Relaxed structures: Sc8SnSb5

One point defect at a time was put into Sc8SnSb5: Sn-on-Sb antisite (site 2 of 2); Ar interstitial; N interstitial. The perfect cell has 28 atoms. Its lattice was held, and the atoms relaxed.

Sc8SnSb5 (I-4), relaxed in r2SCAN:
{"group": "I-4", "cell": {"a": 8.7, "c": 8.684}, "sites": [["Sb", "2c", 0, 0.5, 0.25], ["Sb", "8g", 0.1253, 0.2504, 0.6249], ["Sc", "8g", 0.0741, 0.1741, 0.3003], ["Sc", "8g", 0.0752, 0.325, 0.9497], ["Sn", "2a", 0, 0, 0]]}

Sc8SnSb5 (I-4), relaxed in PBEsol:
{"group": "I-4", "cell": {"a": 8.594, "c": 8.584}, "sites": [["Sb", "2c", 0, 0.5, 0.25], ["Sb", "8g", 0.1255, 0.2503, 0.6251], ["Sc", "8g", 0.0745, 0.1743, 0.3006], ["Sc", "8g", 0.0755, 0.3259, 0.9499], ["Sn", "2a", 0, 0, 0]]}

A neutral Sn-on-Sb antisite (site 2 of 2) in Sc8SnSb5 (I-4), 28-atom cell, relaxed in r2SCAN:
28
Lattice="0 0 8.6843 -8.7002 0 0 0 -8.7002 0" pbc="T T T"
Sc -8.041 -5.876 0.435
Sc -0.654 -2.828 0.436
Sb -2.172 -5.442 1.083
Sn -6.529 -3.259 1.085
Sc -4.999 -5.87 1.736
Sc -3.706 -2.831 1.735
Sb -4.348 -8.699 2.173
Sc -1.514 -8.056 2.608
Sc -7.184 -0.641 2.605
Sb -7.613 -6.522 3.259
Sb -1.092 -2.179 3.256
Sc -1.534 -5.006 3.905
Sc -7.181 -3.696 3.906
Sn -4.354 -4.349 4.343
Sc -5.003 -7.176 4.777
Sc -3.696 -1.521 4.787
Sb -2.179 -7.611 5.426
Sb -6.521 -1.086 5.427
Sc -8.058 -7.185 6.077
Sc -0.644 -1.513 6.068
Sb -8.699 -4.35 6.51
Sc -2.825 -4.998 6.948
Sc -5.866 -3.707 6.951
Sb -5.436 -6.529 7.599
Sb -3.257 -2.174 7.601
Sc -2.826 -8.048 8.248
Sc -5.87 -0.651 8.252
Sn 0 -0.001 8.683

A neutral Sn-on-Sb antisite (site 2 of 2) in Sc8SnSb5 (I-4), 28-atom cell, relaxed in PBEsol:
28
Lattice="0 0 8.5839 -8.5942 0 0 0 -8.5942 0" pbc="T T T"
Sc -7.943 -5.803 0.429
Sc -0.655 -2.801 0.428
Sb -2.146 -5.379 1.073
Sn -6.449 -3.218 1.075
Sc -4.939 -5.805 1.713
Sc -3.652 -2.796 1.713
Sb -4.295 -0.002 2.147
Sc -1.498 -7.956 2.58
Sc -7.095 -0.631 2.579
Sb -7.517 -6.44 3.22
Sb -1.077 -2.152 3.217
Sc -1.507 -4.947 3.861
Sc -7.102 -3.648 3.869
Sn -4.301 -4.295 4.289
Sc -4.944 -7.095 4.721
Sc -3.649 -1.496 4.729
Sb -2.151 -7.516 5.365
Sb -6.443 -1.074 5.366
Sc -7.956 -7.094 6.005
Sc -0.639 -1.497 5.997
Sb 0.001 -4.296 6.438
Sc -2.791 -4.94 6.871
Sc -5.795 -3.658 6.868
Sb -5.372 -6.446 7.509
Sb -3.219 -2.148 7.51
Sc -2.798 -7.948 8.153
Sc -5.792 -0.641 8.156
Sn 0 -0.004 8.583

A neutral Ar interstitial in Sc8SnSb5 (I-4), 28-atom cell, relaxed in r2SCAN:
29
Lattice="0 0 8.6843 -8.7002 0 0 0 -8.7002 0" pbc="T T T"
Sc -8.146 -5.782 0.44
Sc -0.641 -2.826 0.457
Ar -6.531 -7.615 1.075
Sb -2.179 -5.44 1.092
Sb -6.523 -3.26 1.08
Sc -4.922 -5.777 1.729
Sc -3.705 -2.849 1.712
Sb -4.137 -0.073 2.28
Sc -1.421 -8.053 2.631
Sc -7.203 -0.73 2.681
Sb -1.069 -2.208 3.265
Sb -7.729 -6.457 3.473
Sc -1.569 -4.992 3.932
Sc -7.16 -3.683 3.893
Sn -4.352 -4.331 4.326
Sc -4.987 -7.194 4.663
Sc -3.672 -1.552 4.817
Sb -2.174 -7.616 5.438
Sb -6.515 -1.088 5.413
Sc -0.652 -1.531 6.041
Sc -8.065 -7.19 6.183
Sb -8.698 -4.323 6.543
Sc -2.791 -4.971 6.936
Sc -5.879 -3.691 6.95
Sb -5.314 -6.462 7.372
Sb -3.276 -2.186 7.6
Sc -2.928 -8.028 8.246
Sc -5.874 -0.741 8.154
Sn -0.213 -0.067 8.584

A neutral Ar interstitial in Sc8SnSb5 (I-4), 28-atom cell, relaxed in PBEsol:
29
Lattice="0 0 8.5839 -8.5942 0 0 0 -8.5942 0" pbc="T T T"
Sc -8.037 -5.718 0.425
Sc -0.634 -2.812 0.447
Ar -6.46 -7.532 1.059
Sb -2.152 -5.384 1.082
Sb -6.442 -3.217 1.071
Sc -4.872 -5.726 1.715
Sc -3.656 -2.824 1.692
Sb -4.097 -0.075 2.245
Sc -1.406 -7.947 2.603
Sc -7.115 -0.71 2.655
Sb -1.07 -2.177 3.216
Sb -7.622 -6.373 3.422
Sc -1.548 -4.929 3.887
Sc -7.083 -3.623 3.852
Sn -4.305 -4.278 4.287
Sc -4.93 -7.115 4.612
Sc -3.627 -1.525 4.765
Sb -2.148 -7.519 5.376
Sb -6.436 -1.068 5.357
Sc -0.646 -1.516 5.96
Sc -7.964 -7.104 6.107
Sb -8.585 -4.272 6.453
Sc -2.749 -4.913 6.86
Sc -5.806 -3.63 6.872
Sb -5.262 -6.376 7.296
Sb -3.218 -2.159 7.515
Sc -5.782 -0.721 8.066
Sc -2.899 -7.923 8.151
Sn -0.21 -0.075 8.486

A neutral N interstitial in Sc8SnSb5 (I-4), 28-atom cell, relaxed in r2SCAN:
29
Lattice="0 0 8.6843 -8.7002 0 0 0 -8.7002 0" pbc="T T T"
Sc -7.92 -6.215 0.514
Sc -0.615 -2.984 0.451
N -7.073 -8.08 0.807
Sb -2.132 -5.468 1.113
Sb -6.49 -3.242 1.102
Sc -4.992 -5.918 1.731
Sc -3.683 -2.837 1.717
Sb -4.259 -0.009 2.233
Sc -7.167 -0.486 2.504
Sc -1.52 -8.036 2.703
Sb -1.047 -2.167 3.231
Sb -7.62 -6.4 3.396
Sc -1.526 -4.962 3.936
Sc -7.15 -3.599 3.939
Sn -4.334 -4.316 4.326
Sc -4.971 -7.158 4.748
Sc -3.659 -1.536 4.795
Sb -6.487 -1.009 5.425
Sb -2.176 -7.585 5.475
Sc -0.611 -1.556 6.024
Sc -8.078 -7.172 6.076
Sb -8.644 -4.351 6.55
Sc -2.784 -4.917 6.961
Sc -5.847 -3.612 6.953
Sb -5.333 -6.386 7.514
Sb -3.21 -2.111 7.619
Sc -2.89 -7.937 8.296
Sc -5.881 -0.483 8.286
Sn -0.226 -0.183 8.582

A neutral N interstitial in Sc8SnSb5 (I-4), 28-atom cell, relaxed in PBEsol:
29
Lattice="0 0 8.5839 -8.5942 0 0 0 -8.5942 0" pbc="T T T"
Sc -7.852 -6.056 0.504
Sc -0.617 -2.926 0.459
N -6.89 -7.856 0.82
Sb -2.142 -5.41 1.111
Sb -6.419 -3.219 1.087
Sc -4.999 -5.938 1.673
Sc -3.641 -2.835 1.692
Sb -4.196 -0.054 2.201
Sc -7.075 -0.468 2.467
Sc -1.49 -7.936 2.664
Sb -1.044 -2.14 3.207
Sb -7.539 -6.319 3.369
Sc -1.503 -4.903 3.894
Sc -7.074 -3.55 3.888
Sn -4.293 -4.284 4.265
Sc -4.915 -7.096 4.67
Sc -3.612 -1.533 4.741
Sb -2.146 -7.497 5.412
Sb -6.412 -0.999 5.354
Sc -7.969 -7.083 6.028
Sc -0.609 -1.525 5.972
Sb -8.541 -4.289 6.484
Sc -2.742 -4.866 6.883
Sc -5.773 -3.565 6.87
Sb -5.263 -6.311 7.387
Sb -3.171 -2.093 7.533
Sc -2.849 -7.858 8.192
Sc -5.799 -0.485 8.193
Sn -0.184 -0.151 8.517
